Relaxed structures: ScCoIn5

One point defect at a time was put into ScCoIn5: Sc-on-Co antisite; In vacancy (11-fold site). The perfect cell has 28 atoms. Its lattice was held, and the atoms relaxed.

ScCoIn5 (P4/mmm), relaxed in r2SCAN+rVV10:
{"group": "P4/mmm", "cell": {"a": 4.461, "c": 7.259}, "sites": [["Co", "1b", 0, 0, 0.5], ["In", "1c", 0.5, 0.5, 0], ["In", "4i", 0, 0.5, 0.3015], ["Sc", "1a", 0, 0, 0]]}

A neutral Sc-on-Co antisite in ScCoIn5 (P4/mmm), 28-atom cell, relaxed in r2SCAN:
{"group": "I4/mmm", "cell": {"a": 8.968, "c": 14.582}, "sites": [["Co", "2b", 0, 0, 0.5], ["Co", "4c", 0, 0.5, 0], ["In", "8f", 0.25, 0.25, 0.25], ["In", "16n", 0, 0.2488, 0.4001], ["In", "16n", 0, 0.2641, 0.104], ["Sc", "2a", 0, 0, 0], ["Sc", "4d", 0, 0.5, 0.25], ["Sc", "4e", 0, 0, 0.2433]]}

A neutral Sc-on-Co antisite in ScCoIn5 (P4/mmm), 28-atom cell, relaxed in PBEsol:
{"group": "I4/mmm", "cell": {"a": 8.897, "c": 14.481}, "sites": [["Co", "2b", 0, 0, 0.5], ["Co", "4c", 0, 0.5, 0], ["In", "8f", 0.25, 0.25, 0.25], ["In", "16n", 0, 0.2489, 0.3999], ["In", "16n", 0, 0.2631, 0.1042], ["Sc", "2a", 0, 0, 0], ["Sc", "4d", 0, 0.5, 0.25], ["Sc", "4e", 0, 0, 0.2444]]}

A neutral Sc-on-Co antisite in ScCoIn5 (P4/mmm), 28-atom cell, relaxed in r2SCAN+rVV10:
{"group": "I4/mmm", "cell": {"a": 8.923, "c": 14.518}, "sites": [["Co", "2b", 0, 0, 0.5], ["Co", "4c", 0, 0.5, 0], ["In", "8f", 0.25, 0.25, 0.25], ["In", "16n", 0, 0.2488, 0.4], ["In", "16n", 0, 0.2638, 0.1041], ["Sc", "2a", 0, 0, 0], ["Sc", "4d", 0, 0.5, 0.25], ["Sc", "4e", 0, 0, 0.2438]]}

A neutral In vacancy (11-fold site) in ScCoIn5 (P4/mmm), 28-atom cell, relaxed in r2SCAN:
{"group": "Immm", "cell": {"a": 8.968, "b": 8.968, "c": 14.582}, "sites": [["Co", "4e", 0.2286, 0.5, 0.5], ["Co", "4f", 0.248, 0, 0.5], ["In", "2a", 0, 0, 0], ["In", "4i", 0, 0, 0.4002], ["In", "4j", 0, 0.5, 0.0977], ["In", "4j", 0, 0.5, 0.3942], ["In", "8l", 0, 0.2386, 0.2445], ["In", "16o", 0.2458, 0.2428, 0.0994], ["Sc", "8m", 0.2441, 0.5, 0.2458]]}

A neutral In vacancy (11-fold site) in ScCoIn5 (P4/mmm), 28-atom cell, relaxed in r2SCAN+rVV10:
{"group": "Immm", "cell": {"a": 8.923, "b": 8.923, "c": 14.518}, "sites": [["Co", "4e", 0.2282, 0, 0], ["Co", "4f", 0.248, 0.5, 0], ["In", "2b", 0, 0.5, 0.5], ["In", "4i", 0, 0, 0.1062], ["In", "4i", 0, 0, 0.4021], ["In", "4j", 0, 0.5, 0.1], ["In", "8l", 0, 0.2614, 0.2556], ["In", "16o", 0.2458, 0.257, 0.4005], ["Sc", "8m", 0.2446, 0, 0.2539]]}
